ZnInGaSnN4 (Aem2)

ZnInGaSnN4 was derived from ZnGa2SnN4 (Pmm2; itself made from GaAlP2 by substitution) by replacing 50% of the Ga by In in an ordered pattern, then rearranging the Zn and Sn atoms into a pattern of space group Cm.

r2SCAN: meta-GGA DFT (VASP), gave the structure
HSE06: hybrid DFT (VASP), at the r2SCAN geometry
PBEsol: plane-wave DFT (VASP), relaxed for itself

Computing times, on virtual CPUs of a shared AMD EPYC server
Method | k-points | One run
r2SCAN (VASP) | 5×5×4 | 4.3 min on 12 CPUs
PBEsol (VASP) | 5×5×4 | 2.9 min on 4 CPUs
OFR2 (VASP) | 5×5×4 | 3.8 min on 6 CPUs
CAM-B3LYP (VASP) | 3×3×2 | 10 min on 16 CPUs
HSE06 (VASP) | 3×3×2 | 6.7 min on 16 CPUs
One run is the wall time to compute the 16-atom cell from scratch, at fixed geometry with those k-points, plus any analysis of its bands, orbitals and charges, which differs between methods.

Method | Band gap (eV) | Formation energy (eV/atom) | Volume per atom (Å³) | Harmonic-mean electron mass (m_e)
r2SCAN | 0.52 | −0.235 | 13.46 | 0.066
HSE06 | 1.29 | n/a | n/a | n/a
PBEsol | 0.16 | −0.183 | 13.36 | n/a

In r2SCAN the gap is direct in this ordered cell; the valence edge is mainly N p. CAM-B3LYP typically makes a semiconductor's gap 2.5 eV too wide. The hybrid CAM-B3LYP in the program VASP disagrees on the band gap, giving 4.12 eV.

At 0 K, the machine-learned potential PET-OMat-S finds no imaginary vibration at the zone centre.

The crystal is orthorhombic (Aem2). Its primitive cell in POSCAR format:
ZnInGaSnN4
1.0
-3.3514 0 -4.7641
3.3514 0 -4.7641
0 -6.7449 0
N Zn Sn In Ga
8 2 2 2 2
Direct
0.389 0.889 0.2513
0.889 0.389 0.2487
0.8742 0.8775 0.9819
0.3775 0.3742 0.9819
0.3619 0.8619 0.7534
0.8619 0.3619 0.7466
0.8775 0.8742 0.5181
0.3742 0.3775 0.5181
0.4997 0.9997 0.9934
0.9997 0.4997 0.5066
0.9998 0.4998 0.986
0.4998 0.9998 0.514
0.9997 0.9997 0.25
0.4997 0.4997 0.25
0.9982 0.9982 0.75
0.4982 0.4982 0.75